Sc2TaAsO8 (Cmmm)

Sc2TaAsO8 was built from Ga2TaSbO8 (Cmmm) by replacing Sb by As, then replacing Ga by Sc.

How was it computed?
r2SCAN: meta-GGA DFT, gave the structure
HSE06: hybrid DFT, relaxed for itself
PBEsol: plane-wave DFT, relaxed for itself

Computing times, on virtual CPUs of a shared AMD EPYC server
Method | k-points | One run
r2SCAN | 6×6×4 | 40 s on 1 CPU
PBEsol | 6×6×4 | 23 s on 1 CPU
HSE06 | 4×4×3 | 68 s on 1 CPU
HISS | 4×4×3 | 72 s on 1 CPU
One run is the wall time to compute the 12-atom cell from scratch, at fixed geometry with those k-points, plus any analysis of its bands, orbitals and charges, which differs between methods. Semilocal runs correct the energies, forces and stresses of HSE06 and HISS for a coarse k-mesh, and a single run's time leaves them out.

The HSE06 k-mesh is coarse, which can put its gap about 0.05 eV off.

What does the calculation predict?
Band gap (eV): r2SCAN gives 1.85, HSE06 gives 3.03, PBEsol gives 1.27
Formation energy (eV/atom): r2SCAN gives −2.853, HSE06 gives −2.734, PBEsol gives −2.686
Volume per atom (Å³): r2SCAN gives 11.19, HSE06 gives 11.13, PBEsol gives 11.15
Bulk modulus (GPa): HSE06 gives 209, PBEsol gives 200
Harmonic-mean electron mass (m_e): r2SCAN gives 0.735, HSE06 gives 0.733, PBEsol gives 0.656
Harmonic-mean hole mass (m_e): r2SCAN gives 2.13, HSE06 gives 2.04, PBEsol gives 2.11

In r2SCAN the gap is direct; the valence edge is mainly O p. The hybrid HISS in a DFT program disagrees on the band gap, giving 3.94 eV.

What is known of its stability?
At 0 K, r2SCAN finds it unstable, with imaginary vibration at the zone centre (down to 64i cm⁻¹).

Where are the atoms?
The crystal is orthorhombic (Cmmm). Its primitive cell in extended XYZ format, in Å:
12
Lattice="3.2564 -3.3764 0 3.2564 3.3764 0 0 0 6.1047" pbc="T T T"
O 1.316 0 0
O 5.196 0 0
O 1.461 0 3.052
O 5.052 0 3.052
O 3.256 -1.232 1.612
O 3.256 1.232 4.493
O 3.256 1.232 1.612
O 3.256 -1.232 4.493
Sc 0 0 1.56
Sc 0 0 4.545
As 3.256 0 3.052
Ta 3.256 0 0